Crystal record: HfTiIr2 (Pmma)

HfTiIr2 was built from NbIr (P4/mmm) by replacing Nb by Hf, then making a 2 + 2 superlattice of Hf and Ti (110) planes.

How was it computed?
The geometry is from r2SCAN (VASP, 450 eV cutoff) under symmetry constraints. Values from PBEsol (VASP) and the machine-learned potential SevenNet-l3i5 follow a separate relaxation.

Computing times, on virtual CPUs of a shared Intel Xeon server
Method | k-points | One run
r2SCAN (VASP) | 11×9×5 | not given
r2SCAN (GPAW) | 11×9×5 | 3.2 min on 8 CPUs
PBEsol (VASP) | 11×9×5 | not given
SevenNet-l3i5 | n/a | under 1 s on 1 CPU
One run is the wall time to compute the 8-atom cell from scratch, at fixed geometry with those k-points, plus any analysis of its bands, orbitals and charges, which differs between methods.

A machine-learned potential finds that this structure, once disturbed, distorts and gains at least 6 meV per atom. The density of states is a broadened average over interpolated bands, and can be 20% or more from the value at the Fermi level itself.

Where are the atoms?
data_HfTiIr2
_symmetry_space_group_name_H-M 'Pmma'
_symmetry_Int_Tables_number 51
_cell_length_a 4.246
_cell_length_b 3.576
_cell_length_c 8.473
_cell_angle_alpha 90
_cell_angle_beta 90
_cell_angle_gamma 90
loop_
_atom_site_label
_atom_site_fract_x
_atom_site_fract_y
_atom_site_fract_z
Ti1 0.25 0 0.3852
Hf1 0.75 0 0.134
Ir1 0.25 0.5 0.6187
Ir2 0.25 0.5 0.1301

What is known of its stability?
At 0 K, SevenNet-l3i5 finds it unstable, with imaginary vibration in a supercell of 32 atoms (down to 35i cm⁻¹).

What does the calculation predict?
Property | r2SCAN | PBEsol | SevenNet-l3i5
Formation energy (eV/atom) | −0.978 | −0.873 | −0.889
Volume per atom (Å³) | 16.08 | 15.77 | 16.41
Bulk modulus (GPa) | n/a | n/a | 220
Density of states within 0.4 eV of E_F (states/eV per atom) | 0.76 | 0.81 | n/a

It has no band gap in r2SCAN, and the states at the Fermi level are mainly Ti d and Ir d.